Relaxed structures: Si2CO6

The amount of Sb in Si2CO6 was varied, by putting it in place of one Si atom in cells of 36 and 18 atoms. In each cell the atoms and the lattice relaxed.

Sb substituting for Si in Si2CO6 (C2), 12.5% Sb, spin-polarized, relaxed in PBEsol:
36
Lattice="0.2456 -4.9707 5.068 0.1829 -4.8569 -4.9637 7.9535 -0.3393 0.045" pbc="T T T"
O 4.596 -4.567 -3.794
Si 2.259 -6.209 -3.376
Si 6.055 -3.962 -3.324
O 3.128 -7.292 -2.55
O 1.942 -4.875 -2.521
O 6.018 -7.531 -2.368
O 6.812 -5.026 -2.369
Si 2.286 -3.644 -1.527
Si 6.253 -6.235 -1.448
Sb 2.574 -8.505 -1.154
O 0.79 -7.496 -1.047
O 7.693 -1.921 -0.867
O 4.813 -5.844 -0.817
O 3.617 -3.945 -0.613
O 1.011 -3.44 -0.535
O 5.138 -1.303 -0.283
O 7.241 -6.47 -0.157
C 4.057 -5.083 0.031
C 4.136 -0.382 -0.016
C 8.003 -7.595 0.116
C 8.053 -2.902 0.056
O 2.887 -1.019 0.177
O 2.964 -5.925 0.345
O 7.18 -8.692 0.383
O 6.931 -3.649 0.391
O 0.609 -1.934 1.132
O 0.787 -7.037 1.223
O 4.696 -4.727 1.196
Si 2.119 -6.224 1.723
Si 6.081 -4.018 1.744
O 1.715 -4.873 2.481
O 5.941 -7.596 2.558
O 2.885 -7.29 2.676
O 6.775 -5.12 2.702
Si 6.485 -6.452 3.564
O 4.269 -4.503 3.983

Sb substituting for Si in Si2CO6 (C2), 25% Sb, spin-polarized, relaxed in PBEsol:
18
Lattice="-0.0922 4.995 0.1942 -3.7432 -2.2226 5.2048 3.8442 -2.3654 5.217" pbc="T T T"
C -0.031 2.601 0.24
O 0.108 3.463 1.343
O 1.595 0.201 2.591
O -1.354 0.417 2.81
Sb -1.993 -1.229 3.635
Si 1.994 1.346 3.662
O -0.115 -1.572 4.16
O 0.859 1.493 4.845
O -2.562 -0.231 5.337
C 0.001 2.481 5.338
O 2.827 -0.732 5.601
O -1.24 1.919 5.685
O 0.584 -1.95 6.295
Si 1.826 -1.052 6.854
Si -2.103 1.642 7.085
O 1.325 0.387 7.381
O -1.48 0.495 8.043
O -0.259 -1.224 9.526
